Relaxed structures: Sn2PtS3Se3

Biaxial strain was applied to Sn2PtS3Se3 in the (001) plane. Positive strain is tensile. Indices refer to the conventional cell of the ordered crystal (Cm). The atoms and the rest of the lattice relaxed, so that the only stress is the imposed one.

Sn2PtS3Se3 (Cm), relaxed in optB88-vdW (CP2K):
{"group": "Cm", "cell": {"a": 19.611, "b": 3.778, "c": 5.767, "beta": 90.19}, "sites": [["Pt", "2a", 0.4998, 0.5, 0.004], ["S", "2a", 0.0483, 0.5, 0.7905], ["S", "2a", 0.2817, 0.5, 0.2524], ["S", "2a", 0.4508, 0, 0.2182], ["Se", "2a", 0.1016, 0, 0.2846], ["Se", "2a", 0.2182, 0, 0.7246], ["Se", "2a", 0.399, 0.5, 0.7213], ["Sn", "2a", 0.1651, 0.5, 0.0183], ["Sn", "2a", 0.3354, 0, 0.9863]]}

Sn2PtS3Se3 (Cm), +0.8% biaxial strain in the (001) plane, relaxed in r2SCAN+rVV10 (our DFT code):
{"group": "Cm", "cell": {"a": 19.267, "b": 3.732, "c": 5.843, "beta": 90.04}, "sites": [["Pt", "2a", 0.0001, 0, 0.9959], ["S", "2a", 0.0502, 0.5, 0.7885], ["S", "2a", 0.2187, 0, 0.7564], ["S", "2a", 0.4506, 0, 0.2026], ["Se", "2a", 0.1015, 0, 0.2681], ["Se", "2a", 0.2816, 0.5, 0.2672], ["Se", "2a", 0.3977, 0.5, 0.7258], ["Sn", "2a", 0.1653, 0.5, 0.0131], ["Sn", "2a", 0.3343, 0, 0.9824]]}

Sn2PtS3Se3 (Cm), +0.8% biaxial strain in the (001) plane, relaxed in rVV10 (our DFT code):
{"group": "Cm", "cell": {"a": 19.796, "b": 3.82, "c": 5.659, "beta": 90.31}, "sites": [["Pt", "2a", 0.0002, 0, 0.996], ["S", "2a", 0.0494, 0.5, 0.779], ["S", "2a", 0.2181, 0, 0.7449], ["S", "2a", 0.4514, 0, 0.2117], ["Se", "2a", 0.1013, 0, 0.2832], ["Se", "2a", 0.282, 0.5, 0.2796], ["Se", "2a", 0.3981, 0.5, 0.7106], ["Sn", "2a", 0.1648, 0.5, 0.0144], ["Sn", "2a", 0.3346, 0, 0.9807]]}

Sn2PtS3Se3 (Cm), +0.8% biaxial strain in the (001) plane, relaxed in optB88-vdW (CP2K):
{"group": "Cm", "cell": {"a": 19.768, "b": 3.808, "c": 5.699, "beta": 90.23}, "sites": [["Pt", "2a", 0.0002, 0, 0.9961], ["S", "2a", 0.0488, 0.5, 0.7805], ["S", "2a", 0.2183, 0, 0.7463], ["S", "2a", 0.4521, 0, 0.2107], ["Se", "2a", 0.101, 0, 0.2798], ["Se", "2a", 0.2817, 0.5, 0.2768], ["Se", "2a", 0.3985, 0.5, 0.7143], ["Sn", "2a", 0.1644, 0.5, 0.0131], ["Sn", "2a", 0.3351, 0, 0.9823]]}

Sn2PtS3Se3 (Cm), +1.6% biaxial strain in the (001) plane, relaxed in r2SCAN+rVV10 (our DFT code):
{"group": "Cm", "cell": {"a": 19.42, "b": 3.762, "c": 5.78, "beta": 90.11}, "sites": [["Pt", "2a", 0.0001, 0, 0.996], ["S", "2a", 0.0498, 0.5, 0.7879], ["S", "2a", 0.2187, 0, 0.7557], ["S", "2a", 0.451, 0, 0.2032], ["Se", "2a", 0.1015, 0, 0.2688], ["Se", "2a", 0.2816, 0.5, 0.2679], ["Se", "2a", 0.3977, 0.5, 0.725], ["Sn", "2a", 0.1651, 0.5, 0.0128], ["Sn", "2a", 0.3344, 0, 0.9826]]}

Sn2PtS3Se3 (Cm), +1.6% biaxial strain in the (001) plane, relaxed in rVV10 (our DFT code):
{"group": "Cm", "cell": {"a": 19.954, "b": 3.85, "c": 5.588, "beta": 90.32}, "sites": [["Pt", "2a", 0.4998, 0.5, 0.004], ["S", "2a", 0.0482, 0.5, 0.787], ["S", "2a", 0.2819, 0.5, 0.2564], ["S", "2a", 0.4509, 0, 0.2224], ["Se", "2a", 0.1018, 0, 0.2907], ["Se", "2a", 0.2181, 0, 0.719], ["Se", "2a", 0.3987, 0.5, 0.7155], ["Sn", "2a", 0.1652, 0.5, 0.0189], ["Sn", "2a", 0.3354, 0, 0.9861]]}

Sn2PtS3Se3 (Cm), +1.6% biaxial strain in the (001) plane, relaxed in optB88-vdW (CP2K):
{"group": "Cm", "cell": {"a": 19.924, "b": 3.838, "c": 5.628, "beta": 90.25}, "sites": [["Pt", "2a", 0.0002, 0, 0.9961], ["S", "2a", 0.0484, 0.5, 0.7792], ["S", "2a", 0.2183, 0, 0.7448], ["S", "2a", 0.4524, 0, 0.2122], ["Se", "2a", 0.1009, 0, 0.2811], ["Se", "2a", 0.2816, 0.5, 0.2783], ["Se", "2a", 0.3986, 0.5, 0.713], ["Sn", "2a", 0.1642, 0.5, 0.0125], ["Sn", "2a", 0.3353, 0, 0.9828]]}

Sn2PtS3Se3 (Cm), +2.4% biaxial strain in the (001) plane, relaxed in r2SCAN+rVV10 (our DFT code):
{"group": "Cm", "cell": {"a": 19.573, "b": 3.792, "c": 5.715, "beta": 90.17}, "sites": [["Pt", "2a", 0.0001, 0, 0.996], ["S", "2a", 0.0495, 0.5, 0.7871], ["S", "2a", 0.2187, 0, 0.755], ["S", "2a", 0.4513, 0, 0.204], ["Se", "2a", 0.1015, 0, 0.2698], ["Se", "2a", 0.2816, 0.5, 0.2687], ["Se", "2a", 0.3978, 0.5, 0.724], ["Sn", "2a", 0.1649, 0.5, 0.0126], ["Sn", "2a", 0.3346, 0, 0.9827]]}

Sn2PtS3Se3 (Cm), +2.4% biaxial strain in the (001) plane, relaxed in rVV10 (our DFT code):
{"group": "Cm", "cell": {"a": 20.111, "b": 3.88, "c": 5.515, "beta": 90.31}, "sites": [["Pt", "2a", 0.4998, 0.5, 0.004], ["S", "2a", 0.0479, 0.5, 0.7855], ["S", "2a", 0.2818, 0.5, 0.2579], ["S", "2a", 0.4512, 0, 0.2239], ["Se", "2a", 0.1016, 0, 0.2922], ["Se", "2a", 0.2182, 0, 0.7175], ["Se", "2a", 0.3988, 0.5, 0.714], ["Sn", "2a", 0.1649, 0.5, 0.0183], ["Sn", "2a", 0.3356, 0, 0.9867]]}

Sn2PtS3Se3 (Cm), +2.4% biaxial strain in the (001) plane, relaxed in optB88-vdW (CP2K):
{"group": "Cm", "cell": {"a": 20.081, "b": 3.868, "c": 5.555, "beta": 90.24}, "sites": [["Pt", "2a", 0.0002, 0, 0.9962], ["S", "2a", 0.0481, 0.5, 0.7776], ["S", "2a", 0.2184, 0, 0.7432], ["S", "2a", 0.4527, 0, 0.2138], ["Se", "2a", 0.1008, 0, 0.2826], ["Se", "2a", 0.2815, 0.5, 0.28], ["Se", "2a", 0.3988, 0.5, 0.7114], ["Sn", "2a", 0.164, 0.5, 0.012], ["Sn", "2a", 0.3355, 0, 0.9834]]}

Sn2PtS3Se3 (Cm), +2.4% biaxial strain in the (001) plane, other dimensions held, relaxed in r2SCAN+rVV10 (our DFT code):
{"group": "Cm", "cell": {"a": 19.573, "b": 3.792, "c": 5.901, "beta": 90.04}, "sites": [["Pt", "2a", 0.0001, 0, 0.0044], ["S", "2a", 0.0497, 0.5, 0.2071], ["S", "2a", 0.2192, 0, 0.2383], ["S", "2a", 0.4511, 0, 0.8022], ["Se", "2a", 0.1012, 0, 0.7392], ["Se", "2a", 0.2813, 0.5, 0.7374], ["Se", "2a", 0.3977, 0.5, 0.2673], ["Sn", "2a", 0.1651, 0.5, 0.9885], ["Sn", "2a", 0.3345, 0, 0.0155]]}

Sn2PtS3Se3 (Cm), +2.4% biaxial strain in the (001) plane, other dimensions held, relaxed in rVV10 (our DFT code):
{"group": "Cm", "cell": {"a": 20.111, "b": 3.88, "c": 5.724, "beta": 90.28}, "sites": [["Pt", "2a", 0.4998, 0.5, 0.0045], ["S", "2a", 0.048, 0.5, 0.7932], ["S", "2a", 0.2816, 0.5, 0.2497], ["S", "2a", 0.4511, 0, 0.2167], ["Se", "2a", 0.102, 0, 0.2825], ["Se", "2a", 0.2181, 0, 0.7247], ["Se", "2a", 0.3989, 0.5, 0.7243], ["Sn", "2a", 0.1652, 0.5, 0.0171], ["Sn", "2a", 0.3353, 0, 0.9872]]}

Sn2PtS3Se3 (Cm), +2.4% biaxial strain in the (001) plane, other dimensions held, relaxed in optB88-vdW (CP2K):
{"group": "Cm", "cell": {"a": 20.081, "b": 3.868, "c": 5.767, "beta": 90.18}, "sites": [["Pt", "2a", 0.0002, 0, 0.9957], ["S", "2a", 0.0482, 0.5, 0.7848], ["S", "2a", 0.2186, 0, 0.7514], ["S", "2a", 0.4526, 0, 0.2061], ["Se", "2a", 0.1007, 0, 0.2722], ["Se", "2a", 0.2815, 0.5, 0.2725], ["Se", "2a", 0.3985, 0.5, 0.7214], ["Sn", "2a", 0.1643, 0.5, 0.0113], ["Sn", "2a", 0.3353, 0, 0.9846]]}
